Cubic Nb4GeSe8 from first principles

The starting structure is a guess, made by putting other elements into another crystal's structure, and relaxing or resizing it with learned potentials.

r2SCAN: meta-GGA DFT (our DFT code), gave the structure
PBEsol: plane-wave DFT (our DFT code), relaxed for itself
PET-OMat-S: machine-learned potential, relaxed for itself

Computing times, on virtual CPUs of a shared AMD EPYC server
Method | k-points | One run
r2SCAN (our DFT code) | 4×4×4 | 36 s on 1 CPU
r2SCAN (VASP) | 4×4×4 | not given
PBEsol (our DFT code) | 4×4×4 | 24 s on 1 CPU
r2SCAN+SOC (our DFT code) | 4×4×4 | 86 s on 2 CPUs
HSE06 (our DFT code) | 3×3×3 | 84 s on 2 CPUs
HSE12 (our DFT code) | 3×3×3 | 82 s on 2 CPUs
HSE06 (VASP) | 3×3×3 | not given
PET-OMat-S | n/a | under 1 s on 1 CPU
One run is the wall time to compute the 13-atom cell from scratch, at fixed geometry with those k-points, plus any analysis of its bands, orbitals and charges, which differs between methods.

The crystal is cubic (F-43m). Its primitive cell in extended XYZ format, in Å:
13
Lattice="5.2611 -5.2611 0 5.2611 0 5.2611 0 -5.2611 5.2611" pbc="T T T"
Ge 0 0 0
Se 1.432 -1.432 1.432
Se 1.432 -3.829 3.829
Se 3.829 -1.432 3.829
Se 3.829 -3.829 1.432
Se 6.674 -6.674 6.674
Se 6.674 -3.848 3.848
Se 3.848 -6.674 3.848
Se 3.848 -3.848 6.674
Nb 4.189 -4.189 4.189
Nb 4.189 -6.333 6.333
Nb 6.333 -4.189 6.333
Nb 6.333 -6.333 4.189

Ge has 4 Se at 2.48 Å.

Method | Formation energy (eV/atom) | Volume per atom (Å³) | Highest TO phonon at Γ (cm⁻¹)
r2SCAN | −0.852 | 22.40 | n/a
PBEsol | −0.759 | 21.62 | 295
PET-OMat-S | −0.730 | 22.94 | 283

It has no band gap in r2SCAN.

A sample of this composition has been made, with a cell that fits P63/mmc (Han et al., 2023).

At 0 K, PBEsol finds it unstable, with imaginary vibration at the zone centre (down to 68i cm⁻¹).